Relaxed structures: In2AsSb

In In2AsSb, a fraction x of the As atoms was replaced by P. Every composition used one cell of 8 atoms with 2 of these sites, and the atoms and the lattice relaxed.

In2AsSb (I-42d), relaxed in vdW-DF2 (VASP):
{"group": "I-42d", "cell": {"a": 6.618, "c": 13.186}, "sites": [["As", "4b", 0, 0, 0.5], ["In", "8d", 0.2286, 0.75, 0.625], ["Sb", "4a", 0, 0, 0]]}

In2AsSb (I-42d), relaxed in PBE0+SOC (our DFT code):
{"group": "I-42d", "cell": {"a": 6.321, "c": 12.607}, "sites": [["As", "4b", 0, 0, 0.5], ["In", "8d", 0.2279, 0.75, 0.625], ["Sb", "4a", 0, 0, 0]]}

In4AsPSb2 (I-4), relaxed in vdW-DF2 (VASP):
{"group": "I-4", "cell": {"a": 6.552, "c": 13.024}, "sites": [["As", "2b", 0, 0, 0.5], ["In", "8g", 0.2224, 0.7434, 0.6274], ["P", "2d", 0, 0.5, 0.75], ["Sb", "2a", 0, 0, 0], ["Sb", "2c", 0, 0.5, 0.25]]}

In4AsPSb2 (I-4), relaxed in PBE0+SOC (our DFT code):
{"group": "I-4", "cell": {"a": 6.271, "c": 12.475}, "sites": [["As", "2b", 0, 0, 0.5], ["In", "8g", 0.2223, 0.7442, 0.6271], ["P", "2d", 0, 0.5, 0.75], ["Sb", "2a", 0, 0, 0], ["Sb", "2c", 0, 0.5, 0.25]]}

In4AsPSb2 (I-4), relaxed in optB88-vdW (SIESTA):
{"group": "I-4", "cell": {"a": 6.388, "c": 12.7}, "sites": [["As", "2b", 0, 0, 0.5], ["In", "8g", 0.2231, 0.7444, 0.627], ["P", "2d", 0, 0.5, 0.75], ["Sb", "2a", 0, 0, 0], ["Sb", "2c", 0, 0.5, 0.25]]}

In2PSb (I-42d), relaxed in PBE0+SOC (our DFT code):
{"group": "I-42d", "cell": {"a": 6.22, "c": 12.346}, "sites": [["In", "8d", 0.2169, 0.75, 0.625], ["P", "4b", 0, 0, 0.5], ["Sb", "4a", 0, 0, 0]]}

In2PSb (I-42d), relaxed in optB88-vdW (SIESTA):
{"group": "I-42d", "cell": {"a": 6.335, "c": 12.563}, "sites": [["In", "8d", 0.2178, 0.75, 0.625], ["P", "4b", 0, 0, 0.5], ["Sb", "4a", 0, 0, 0]]}
